SrFeF6 (R-3)

SrFeF6 was modelled from MgFeF6 (R-3) by replacing Mg by Sr.

How was it computed?
The geometry is from r2SCAN (our DFT code, 500 eV cutoff) under symmetry constraints. Single-point runs followed with PBEsol+SOC (VASP). Values from PBEsol (our DFT code) follow a separate relaxation.

Computing times, on virtual CPUs of a shared AMD EPYC server
Method | k-points | One run
r2SCAN (our DFT code) | 9×9×9 | 2.3 min on 1 CPU
PBEsol (our DFT code) | 9×9×9 | 98 s on 1 CPU
PBEsol+SOC (VASP) | 9×9×9 | not given
r2SCAN+rVV10 (our DFT code) | 9×9×9 | 81 s on 1 CPU
One run is the wall time to compute the 8-atom cell from scratch, at fixed geometry with those k-points, plus any analysis of its bands, orbitals and charges, which differs between methods.

A machine-learned potential finds that this structure, once disturbed, distorts and gains at least 11 meV per atom. Relaxed with PBEsol (VASP) in place of PBEsol (our DFT code), this cell has proportions that differ by 6%, so its geometry is uncertain. r2SCAN often misses the gap of magnetic compounds like this one. The density of states is a broadened average over interpolated bands, and can be 20% or more from the value at the Fermi level itself. Bulk SrFeF6 was computed with parallel spins. At its relaxed geometry under PBEsol, the lower of two antiparallel starts ends within 15 meV per magnetic atom, so the true order is left open. A review of the runs doubts the density of states, as the average over energy may be far from the value at the Fermi level itself, and can even change the other way.

Where are the atoms?
data_SrFeF6
_symmetry_space_group_name_H-M 'R-3'
_symmetry_Int_Tables_number 148
_cell_length_a 5.232
_cell_length_b 5.232
_cell_length_c 14.789
_cell_angle_alpha 90
_cell_angle_beta 90
_cell_angle_gamma 120
loop_
_atom_site_label
_atom_site_fract_x
_atom_site_fract_y
_atom_site_fract_z
F1 0.0663 0.3668 0.239
Sr1 0 0 0
Fe1 0 0 0.5

What does the calculation predict?
Property | r2SCAN | PBEsol | PBEsol+SOC
Formation energy (eV/atom) | −2.956 | −2.679 | n/a
Spin moment per atom (μB) | 0.50 | 0.50 | 0.25
Volume per atom (Å³) | 14.61 | 16.64 | n/a
Density of states at E_F (states/eV per atom) | 0.65 | 0.64 | 0.92

It has no band gap in r2SCAN. In VASP, PBEsol converged to another spin state. The hybrid HSE06 in our DFT code has no result, as its electronic state failed the program's own checks. The hybrid HSE06 in the program VASP has no result, as it failed a test of convergence.

What is known of its stability?
At 0 K, r2SCAN finds it unstable, with imaginary vibration at the zone centre (down to 645i cm⁻¹).